Computed properties of Fe6Ni3SiGe2 (Imm2)

Fe6Ni3SiGe2 was modelled from Fe2NiGe (F-43m) by replacing 33.3% of the Ge by Si in an ordered pattern.

r2SCAN: meta-GGA DFT (our DFT code), gave the structure
HSE06: hybrid DFT (our DFT code), relaxed for itself
PBEsol: plane-wave DFT (our DFT code), relaxed for itself

Computing times, on virtual CPUs of a shared AMD EPYC server
Method | k-points | One run
r2SCAN (our DFT code) | 8×8×8 | 3.8 min on 2 CPUs
PBEsol (our DFT code) | 8×8×8 | 2.3 min on 2 CPUs
MS1 (VASP) | 8×8×8 | not given
r2SCAN (our DFT code, second run) | 8×8×8 | 1.7 min on 2 CPUs
HSE06 (our DFT code) | 8×8×8 | 2.5 min on 16 CPUs
PBEsol+DMFT (w2dynamics) | 8×8×8 | not given
One run is the wall time to compute the 12-atom cell from scratch, at fixed geometry with those k-points, plus any analysis of its bands, orbitals and charges, which differs between methods. DMFT's k-points and times are for primitive cells, which can have fewer atoms, and one run covers its bands and all the iterations of its loop.

r2SCAN tends to overstate a metal's moments. HSE06 tends to make a metal's bands too wide and its moments too large, so a GGA is often nearer to measurement. The density of states is a broadened average over interpolated bands, and can be 20% or more from the value at the Fermi level itself. Bulk Fe6Ni3SiGe2 was computed with parallel spins. At its relaxed geometry under PBEsol, one antiparallel start ends about 20 meV per magnetic atom higher, and no other order was tried.

The crystal is orthorhombic, Imm2 (No. 44), with a = 4.027 Å, b = 12.077 Å, c = 5.701 Å. Its sites are Fe 4d (0, 0.1643, 0.003), 2b (1/2, 0, 0.494), 4d (0, 0.3332, 0.750), 2a (0, 0, 0.750); Ni 4d (0, 0.1640, 0.496), 2b (1/2, 0, 0.007); Si 2a (0, 0, 0.250); Ge 4d (0, 0.3336, 0.250).

Formation energy (eV/atom): r2SCAN gives −0.181, HSE06 gives −0.235, PBEsol gives −0.214
Spin moment per atom (μB): r2SCAN gives 1.37, HSE06 gives 1.50, PBEsol gives 1.17
Volume per atom (Å³): r2SCAN gives 11.55, HSE06 gives 11.78, PBEsol gives 11.19
Bulk modulus (GPa): PBEsol gives 204
Density of states within 0.4 eV of E_F (states/eV per atom): r2SCAN gives 0.43, HSE06 gives 0.18, PBEsol gives 0.84
Shear modulus (GPa): PBEsol gives 52

It has no band gap in r2SCAN, and the states at the Fermi level are mainly Fe d and Ni d. It has none in HSE06 either. Dynamical mean-field theory (PBEsol+DMFT in w2dynamics; U = 6.6 eV and J = 0.82 eV on Fe d; U = 8.5 eV and J = 0.93 eV on Ni d) describes the paramagnet at 600 K. Such results depend on U and J. The paramagnet is a bad metal, in which d electrons of Fe scatter too strongly to form quasiparticles, so it has no mass enhancement. It has unscreened d moments of up to 2.4 μB.

At 0 K, r2SCAN finds no imaginary vibration at the zone centre.